Computed properties of Pb2HfSnO6 (Imm2)

Pb2HfSnO6 was built from PbHfO3 (Ima2) by replacing 50% of the Hf by Ti in an ordered pattern, then replacing Ti by Sn.

We optimised the atoms and lattice with plane-wave r2SCAN in our DFT code, keeping the symmetry. We then ran the hybrid HSE06 (our DFT code) on the result. For comparison we relaxed it with PBEsol (our DFT code).

Computing times, on virtual CPUs of a shared AMD EPYC server
Method | k-points | One run
r2SCAN (our DFT code) | 6×6×6 | 69 s on 1 CPU
PBEsol (our DFT code) | 6×6×6 | 48 s on 1 CPU
mBJ (VASP) | 6×6×6 | not given
TASK (VASP) | 6×6×6 | not given
HSE06 (our DFT code) | 4×4×4 | 47 s on 2 CPUs
RS-DDH+SOC (our DFT code) | 4×4×4 | 3.5 min on 6 CPUs
One run is the wall time to compute the 10-atom cell from scratch, at fixed geometry with those k-points, plus any analysis of its bands, orbitals and charges, which differs between methods. One run of RS-DDH+SOC (our DFT code) leaves out the run for its permittivity.

A machine-learned potential finds that this structure, once disturbed, distorts and gains at least 7 meV per atom. Spin-orbit coupling is left out of the properties listed below, though the crystal holds Pb.

The crystal is orthorhombic (Imm2). Its primitive cell in extended XYZ format, in Å:
10
Lattice="-2.7428 5.0013 2.7391 2.7428 -5.0013 2.7391 2.7428 5.0013 -2.7391" pbc="T T T"
O 2.731 4.988 0.329
O 0.012 4.988 0.329
O 2.857 2.502 1.712
O 2.629 -2.5 1.685
O -0.114 2.502 1.712
O 2.857 2.502 -1.054
Sn 1.371 6.459 0.329
Hf 1.371 -1.439 3.068
Pb 1.371 1.265 0.329
Pb 1.371 3.741 3.068

Band gap (eV): r2SCAN gives 2.03, HSE06 gives 2.90, PBEsol gives 1.51
Formation energy (eV/atom): r2SCAN gives −2.095, PBEsol gives −1.944
Volume per atom (Å³): r2SCAN gives 15.03, PBEsol gives 14.96
Harmonic-mean electron mass (m_e): r2SCAN gives 0.394, PBEsol gives 0.378
Harmonic-mean hole mass (m_e): r2SCAN gives 1.65, PBEsol gives 1.62
Mean electronic permittivity: r2SCAN gives 5.17, PBEsol gives 5.76

In r2SCAN the gap is indirect; the valence edge is mainly O p.

At 0 K, r2SCAN finds it unstable, with imaginary vibration at the zone centre (down to 31i cm⁻¹).